Computed properties of Pb2ZrSnO6 (P4/mmm)

This crystal was built from Pb2ZrTiO6 (P4/mmm; itself made from PbTiO3 by substitution) by replacing Ti by Sn.

Method
The DFT code relaxed the cell in PBE, with the DFT code's soft PAW datasets, plane waves to 420 eV, Gaussian smearing of 0.1 eV. That geometry also served for the hybrid HSE06. A copy was also relaxed with the machine-learned potential MACE-MPA-0.

Computing times, on virtual CPUs of a shared Intel Xeon (Granite Rapids) server
Method | k-points | One run
PBE | 8×8×4 | 67 s on 1 CPU
HSE06 | 5×5×2 | 3 min on 1 CPU
MACE-MPA-0 | n/a | under 1 s on 1 CPU
One run is the wall time to compute the 10-atom cell from scratch, at fixed geometry with those k-points, plus any analysis of its bands, orbitals and charges, which differs between methods.

A machine-learned potential finds that this structure, once disturbed, distorts and gains at least 38 meV per atom. Spin-orbit coupling is left out of the properties listed below, though the crystal holds Pb.

Structure
The crystal is tetragonal (P4/mmm). Its primitive cell in extended XYZ format, in Å:
10
Lattice="4.17 0 0 0 4.17 0 0 0 8.2534" pbc="T T T"
O 0 2.085 0
O 2.085 0 0
O 2.085 2.085 6.217
O 0 2.085 4.127
O 2.085 0 4.127
O 2.085 2.085 2.037
Sn 2.085 2.085 0
Zr 2.085 2.085 4.127
Pb 0 0 6.224
Pb 0 0 2.029

Zr has 6 O at 2.09 Å; Sn has 6 O at 2.04 to 2.09 Å.

Properties
Property | PBE | HSE06 | MACE-MPA-0
Band gap (eV) | 2.24 | 3.52 | n/a
Formation energy (eV/atom) | −1.883 | n/a | −2.023
Volume per atom (Å³) | 14.35 | n/a | 14.43
Harmonic-mean electron mass (m_e) | 0.302 | n/a | n/a
Highest TO phonon at Γ (cm⁻¹) | 715 | n/a | 710

In PBE the gap is indirect; the valence edge is mainly O p.

Stability
At 0 K, PBE finds it unstable, with imaginary vibration at the zone centre (down to 113i cm⁻¹).